C8H10Se4 (P21)

This crystal was built from C8H10O4 (P21) by replacing O by Se.

We optimised the atoms and lattice with plane-wave HSE06+D3 in VASP, keeping the symmetry. For comparison we relaxed it with r2SCAN+D3(BJ) (our DFT code).

Computing times, on virtual CPUs of a shared AMD EPYC server
Method | k-points | One run
HSE06+D3 (VASP) | 3×2×3 | not given
r2SCAN+D3(BJ) (our DFT code) | 4×2×4 | 1.9 min on 2 CPUs
r2SCAN+D3(BJ)-ATM (our DFT code) | 4×2×4 | 2 min on 2 CPUs
r2SCAN-L (VASP) | 4×2×4 | not given
PBE0 (VASP) | 2×1×2 | not given
One run is the wall time to compute the 44-atom cell from scratch, at fixed geometry with those k-points, plus any analysis of its bands, orbitals and charges, which differs between methods. Semilocal runs correct the energies, forces and stresses of HSE06+D3 (VASP) for a coarse k-mesh, and a single run's time leaves them out.

An atom moved by 1.5 Å as the cell relaxed, so its bonds may not be those that it was built with. The formation energy's elemental references include diamond-cubic C. HSE06+D3 (VASP): In tests on layered crystals, this functional mostly had a layer's own lattice within 1%, but put the layers 2 to 3% too far apart. The HSE06+D3 k-mesh is coarse, which can put its gap about 0.05 eV off.

Monoclinic, P21 (No. 4), with a = 6.385 Å, b = 14.637 Å, c = 6.503 Å, β = 111.9°
H 2a (0.405, 0.9201, 0.043), 2a (0.478, 0.0041, 0.249), 2a (0.075, 0.4160, 0.227), 2a (0.186, 0.0367, 0.836), 2a (0.128, 0.6964, 0.201), 2a (0.231, 0.1615, 0.050), 2a (0.823, 0.0756, 0.338), 2a (0.053, 0.6696, 0.487), 2a (0.224, 0.0589, 0.412), 2a (0.258, 0.1768, 0.397)
C 2a (0.336, 0.9637, 0.140), 2a (0.069, 0.4645, 0.098), 2a (0.253, 0.9006, 0.275), 2a (0.146, 0.0220, 0.982), 2a (0.128, 0.6512, 0.068), 2a (0.108, 0.1151, 0.074), 2a (0.077, 0.6375, 0.645), 2a (0.143, 0.1203, 0.322)
Se 2a (0.058, 0.3903, 0.842), 2a (0.756, 0.2218, 0.120), 2a (0.322, 0.5467, 0.212), 2a (0.570, 0.3398, 0.485)

Property | Method and value
Band gap (eV) | HSE06+D3 gives 2.38, r2SCAN+D3(BJ) gives 1.58
Formation energy (eV/atom) | r2SCAN+D3(BJ) gives 0.031
Volume per atom (Å³) | HSE06+D3 gives 12.82, r2SCAN+D3(BJ) gives 12.44

In HSE06+D3 the gap is indirect; the valence edge is mainly Se p. PBE0 typically makes a semiconductor's gap 0.5 eV too wide. The hybrid PBE0 in the program VASP disagrees on the band gap, giving 3.10 eV.

At 0 K, rVV10 in our DFT code finds no imaginary vibration at the zone centre. In r2SCAN+D3(BJ) it is unstable against its elements.